Relaxed structures: TiNbAlC

One point defect at a time was put into TiNbAlC: C-on-Al antisite; C interstitial. The perfect cell has 32 atoms. Its lattice was held, and the atoms relaxed.

TiNbAlC (P-3m1), relaxed in PBE (Quantum ESPRESSO):
{"group": "P-3m1", "cell": {"a": 3.091, "c": 13.865}, "sites": [["Al", "2d", "1/3", "2/3", 0.7541], ["C", "1a", 0, 0, 0], ["C", "1b", 0, 0, 0.5], ["Nb", "2d", "1/3", "2/3", 0.4098], ["Ti", "2d", "1/3", "2/3", 0.0823]]}

A neutral C-on-Al antisite in TiNbAlC (P-3m1), 32-atom cell, relaxed in PBE (Quantum ESPRESSO):
32
Lattice="6.1825 0 0 -3.0913 5.3542 0 0 0 13.8652" pbc="T T T"
C 0.057 5.321 0.003
Ti 0.053 1.754 1.142
Ti 3.144 1.759 1.153
Ti -1.497 4.429 1.153
Ti 1.598 4.431 1.155
Al 1.587 0.868 3.419
Al 4.683 0.867 3.427
Al 0.045 3.542 3.427
Al 3.124 3.55 3.429
Nb 0.047 1.757 5.709
Nb 3.115 1.763 5.699
Nb 1.569 4.448 5.732
Nb -1.515 4.452 5.699
C -1.514 2.659 6.888
C 1.579 2.655 6.97
C -3.056 5.336 6.97
C 0.014 5.346 6.978
Nb 1.602 0.86 8.192
Nb 4.675 0.931 8.241
Nb -0.015 3.517 8.241
Nb 3.144 3.539 8.198
C -1.322 2.548 9.698
Al 3.082 1.754 10.475
Al 1.687 4.38 10.462
Al -1.524 4.485 10.475
Ti 1.625 0.847 12.737
Ti 4.674 0.855 12.732
Ti 0.05 3.556 12.732
Ti 3.139 3.542 12.751
C -1.49 2.645 13.858
C 1.592 2.645 13.861
C -3.041 5.33 13.861

A neutral C interstitial in TiNbAlC (P-3m1), 32-atom cell, relaxed in PBE (Quantum ESPRESSO):
{"group": "P3m1", "cell": {"a": 6.183, "c": 13.865}, "sites": [["Al", "1a", 0, 0, 0.2422], ["Al", "1b", "1/3", "2/3", 0.7495], ["Al", "3d", 0.3325, 0.1662, 0.7493], ["Al", "3d", 0.5176, 0.0353, 0.2407], ["C", "1b", "1/3", "2/3", 0.2391], ["C", "1c", "2/3", "1/3", 0.4974], ["C", "1c", "2/3", "1/3", 0.9928], ["C", "3d", 0.1668, 0.3337, 0.9956], ["C", "3d", 0.1674, 0.3348, 0.4947], ["Nb", "1a", 0, 0, 0.5852], ["Nb", "1b", "1/3", "2/3", 0.393], ["Nb", "3d", 0.002, 0.501, 0.5846], ["Nb", "3d", 0.3337, 0.1669, 0.4082], ["Ti", "1a", 0, 0, 0.9118], ["Ti", "1b", "1/3", "2/3", 0.0876], ["Ti", "3d", 0.0028, 0.5014, 0.9128], ["Ti", "3d", 0.3337, 0.1669, 0.0753]]}
